Tetragonal V4ReCu3As4 from first principles

This crystal was built from VMnAs (P4/nmm) by replacing Mn by Cu, then replacing 25% of the Cu by Re in an ordered pattern.

Method
We optimised the atoms and lattice with plane-wave r2SCAN, keeping the symmetry. For comparison we relaxed it with the hybrid HSEsol, PBEsol and the machine-learned potential PET-MAD-S 1.6.

Computing times, on virtual CPUs of a shared AMD EPYC server
Method | k-points | One run
r2SCAN | 6×6×6 | 1.8 min on 1 CPU
PBEsol | 6×6×6 | 54 s on 1 CPU
HSEsol | 6×6×6 | 2.9 min on 8 CPUs
PET-MAD-S 1.6 | n/a | under 1 s on 1 CPU
PBEsol+DMFT (w2dynamics) | 8×8×8 | not given
One run is the wall time to compute the 12-atom cell from scratch, at fixed geometry with those k-points, plus any analysis of its bands, orbitals and charges, which differs between methods. DMFT's k-points and times are for primitive cells, which can have fewer atoms, and one run covers its bands and all the iterations of its loop.

HSEsol tends to make a metal's bands too wide and its moments too large, so a GGA is often nearer to measurement. HSEsol is HSE06's screened hybrid on PBEsol in place of PBE. The density of states is a broadened average over interpolated bands, and can be 20% or more from the value at the Fermi level itself.

Structure
data_V4ReCu3As4
_symmetry_space_group_name_H-M 'I4mm'
_symmetry_Int_Tables_number 107
_cell_length_a 5.295
_cell_length_b 5.295
_cell_length_c 12.339
_cell_angle_alpha 90
_cell_angle_beta 90
_cell_angle_gamma 90
loop_
_atom_site_label
_atom_site_fract_x
_atom_site_fract_y
_atom_site_fract_z
V1 0.246 0.246 0.2505
Re1 0 0 0.8926
Cu1 0 0 0.4099
Cu2 0 0.5 0.0952
As1 0 0 0.106
As2 0 0 0.6085
As3 0 0.5 0.3953

Properties
Property | Method and value
Formation energy (eV/atom) | r2SCAN gives −0.252, PBEsol gives −0.214, PET-MAD-S 1.6 gives −0.254
Volume per atom (Å³) | r2SCAN gives 14.41, HSEsol gives 13.91, PBEsol gives 14.12, PET-MAD-S 1.6 gives 14.33
Bulk modulus (GPa) | PBEsol gives 158, PET-MAD-S 1.6 gives 149
Density of states within 0.4 eV of E_F (states/eV per atom) | r2SCAN gives 0.50, HSEsol gives 0.36, PBEsol gives 0.55
Shear modulus (GPa) | PBEsol gives 32, PET-MAD-S 1.6 gives 45
Debye temperature from elasticity (K) | PBEsol gives 267, PET-MAD-S 1.6 gives 317

It has no band gap in r2SCAN, and the states at the Fermi level are mainly V d. It has none in HSEsol either. Dynamical mean-field theory (PBEsol+DMFT in w2dynamics; U = 4.9 eV and J = 0.64 eV on V d; a static U of 2 eV on As p) describes the paramagnet at 600 K. Such results depend on U and J, and some true Mott insulators stay metals. The paramagnet is a Fermi liquid. It has a mass enhancement of 1.2 and no large unscreened d moment.

Stability
At 0 K, r2SCAN finds no imaginary vibration at the zone centre.